Computed properties of Ti7Ag3Al4 (P4mm)

This crystal was derived from Ti7Cu3Al4 (P4mm; itself made from TiAl by substitution) by replacing Cu by Ag.

Method
Quantum ESPRESSO relaxed the cell in PBE, with GBRV 1.5 ultrasoft PBE pseudopotentials, cutoffs of 50 Ry for the orbitals and 400 Ry for the density, and Gaussian smearing of 0.1 eV. A copy was also relaxed with the machine-learned potential MACE-MPA-0.

Computing times, on virtual CPUs of a shared server
Method | k-points | One run
PBE (Quantum ESPRESSO) | 11×11×1 | 4.4 min on 8 CPUs
MACE-MPA-0 | n/a | under 1 s on 1 CPU
One run is the wall time to compute the 14-atom cell from scratch, at fixed geometry with those k-points, plus any analysis of its bands, orbitals and charges, which differs between methods.

The density of states is a broadened average over interpolated bands, and can be 20% or more from the value at the Fermi level itself.

Structure
The crystal is tetragonal (P4mm). Its primitive cell in fractional coordinates:
a, b, c = 2.857, 2.857, 28.464 Å; α, β, γ = 90°, 90°, 90°
Al 0 0 0.1413
Al 0 0 0.5737
Al 0 0 0.7149
Al 0 0 0.8562
Ti 0.5 0.5 0.0726
Ti 0.5 0.5 0.21
Ti 0.5 0.5 0.3576
Ti 0.5 0.5 0.5056
Ti 0.5 0.5 0.644
Ti 0.5 0.5 0.7857
Ti 0.5 0.5 0.9244
Ag 0 0 0.9985
Ag 0 0 0.2843
Ag 0 0 0.4312

Properties
Method | Formation energy (eV/atom) | Volume per atom (Å³) | Bulk modulus (GPa) | Density of states within 0.4 eV of E_F (states/eV per atom)
PBE | −0.220 | 16.59 | n/a | 1.02
MACE-MPA-0 | −0.215 | 16.60 | 127 | n/a

It has no band gap in PBE, and the states at the Fermi level are mainly Ti d. The force field EAM disagrees on the bulk modulus, giving 83 GPa.

Stability
At 0 K, MACE-MPA-0 finds no imaginary vibration in a supercell of 56 atoms.